Crystal record: In2Al2AsBi3 (P-4m2)

In2Al2AsBi3 was built from In2Al2AsSb3 (P-4m2; itself made from InSb by substitution) by replacing Sb by Bi.

Structure relaxed by r2SCAN in the program VASP. Relaxed separately: PBEsol (VASP).

Computing times, on virtual CPUs of a shared AMD EPYC server
Method | k-points | One run
r2SCAN (VASP) | 6×6×2 | not given
PBEsol (VASP) | 6×6×2 | not given
TPSS (VASP) | 6×6×2 | not given
TM (VASP) | 6×6×2 | not given
HSE06 (VASP) | 3×3×1 | not given
PBE0 (PySCF) | 3×3×1 | 21 min on 1 CPU
One run is the wall time to compute the 8-atom cell from scratch, at fixed geometry with those k-points, plus any analysis of its bands, orbitals and charges, which differs between methods.

The thermal expansion is from quasi-harmonic theory to first order, for the perfect crystal. Against 74 measured crystals, r2SCAN's mean coefficient was typically 10% off, and one time in ten 30% or more. PBEsol's was no worse, at 9% and 21%. The phonons were computed in supercells, with k-meshes of their own. The learned potential's expansion is only a rough guide: typically 10% off PBEsol's, and at times a third or more. The heat capacity is that of harmonic phonons and any free electrons at the static lattice, with the work of expansion. Against 65 measured crystals, the heat capacity in r2SCAN or PBEsol was typically 1.5% off, and one time in ten 5% or more. A review of the runs doubts the band gap from PBE0 (PySCF), as the run may have ended in a false, metastable or unconverged electronic or spin state.

data_In2Al2AsBi3
_symmetry_space_group_name_H-M 'P-4m2'
_symmetry_Int_Tables_number 115
_cell_length_a 4.504
_cell_length_b 4.504
_cell_length_c 12.812
_cell_angle_alpha 90
_cell_angle_beta 90
_cell_angle_gamma 90
loop_
_atom_site_label
_atom_site_fract_x
_atom_site_fract_y
_atom_site_fract_z
Al1 0 0.5 0.0991
As1 0 0 0
In1 0.5 0 0.3606
Bi1 0.5 0.5 0.2209
Bi2 0 0 0.5

Formation energy (eV/atom): r2SCAN gives −0.115, PBEsol gives 0.018
Volume per atom (Å³): r2SCAN gives 32.49, PBEsol gives 32.19
Mean linear thermal expansion coefficient at 300 K (10⁻⁶/K): r2SCAN gives 4.99, PBEsol gives 3.30
Heat capacity at constant pressure at 300 K (J/(K·mol of atoms)): r2SCAN gives 23.8, PBEsol gives 23.8

It has no band gap in r2SCAN.

At 0 K, r2SCAN finds no imaginary vibration at the zone centre.